Computed properties of TiSi2C3 (Pmm2)

TiSi2C3 was derived from ZrSi2C3 (Pmm2; itself made from SiC by substitution) by replacing Zr by Ti.

How was it computed?
Structure relaxed by HSE06 in the program VASP. Relaxed separately: r2SCAN (VASP), the machine-learned potential PET-OMAD-S and MS-B86bl (VASP).

Computing times, on virtual CPUs of a shared Intel Xeon server
Method | k-points | One run
HSE06 (VASP) | 5×2×4 | not given
r2SCAN (VASP) | 7×3×5 | not given
MS-B86bl (VASP) | 7×3×5 | not given
mBJ (VASP) | 7×3×5 | not given
TPSSh (VASP) | 4×2×3 | not given
PET-OMAD-S | n/a | under 1 s on 1 CPU
PBEsol+DMFT (w2dynamics) | 12×8×4 | 9.9 min on 8 CPUs
One run is the wall time to compute the 12-atom cell from scratch, at fixed geometry with those k-points, plus any analysis of its bands, orbitals and charges, which differs between methods. Semilocal runs correct the energies, forces and stresses of HSE06 (VASP) for a coarse k-mesh, and a single run's time leaves them out. DMFT's k-points and times are for primitive cells, which can have fewer atoms, and one run covers its bands and all the iterations of its loop.

The formation energy's elemental references include diamond-cubic C. MS-B86bl is a meta-GGA “made simple”, meant for molecules on metals. MS-B86bl typically makes a semiconductor's gap 0.8 eV too narrow. The HSE06 k-mesh is coarse, which can put its gap about 0.05 eV off.

Where are the atoms?
The crystal is orthorhombic (Pmm2). Its primitive cell in POSCAR format:
TiSi2C3
1.0
3.1374 0 0
0 9.4734 0
0 0 4.5059
C Si Ti
6 4 2
Direct
0 0.6559 0.9864
0.5 0.8313 0.5264
0 0 0.9866
0.5 0.1687 0.5264
0 0.3441 0.9864
0.5 0.5 0.4896
0.5 0.3387 0.7484
0 0.5 0.2463
0.5 0.6613 0.7484
0.5 0 0.754
0 0.1705 0.2506
0 0.8295 0.2506

Ti has 4 C at 2.00 to 2.03 Å; Si has 4 C at 1.88 to 1.92 Å.

What does the calculation predict?
Property | HSE06 | r2SCAN | PET-OMAD-S | MS-B86bl
Band gap (eV) | 2.07 | 1.48 | n/a | 1.36
Formation energy (eV/atom) | −0.176 | −0.234 | −0.102 | −0.115
Volume per atom (Å³) | 11.16 | 11.26 | 11.23 | 11.41
Bulk modulus (GPa) | n/a | n/a | 192 | n/a
Shear modulus (GPa) | n/a | n/a | 88 | n/a
Debye temperature from elasticity (K) | n/a | n/a | 750 | n/a

In HSE06 the gap is indirect; the valence edge is mainly C p. Dynamical mean-field theory (PBEsol+DMFT in w2dynamics; U = 3.7 eV and J = 0.57 eV on Ti d) describes the paramagnet at 600 K. Such results depend on U and J, and a gap is typically 0.6 eV off. The paramagnet is an insulator, whose states are 22% Ti d just below the gap and 59% just above. It has a gap of about 1.2 eV and no large unscreened d moment.

What is known of its stability?
At 0 K, PBEsol in the program VASP finds no imaginary vibration at the zone centre.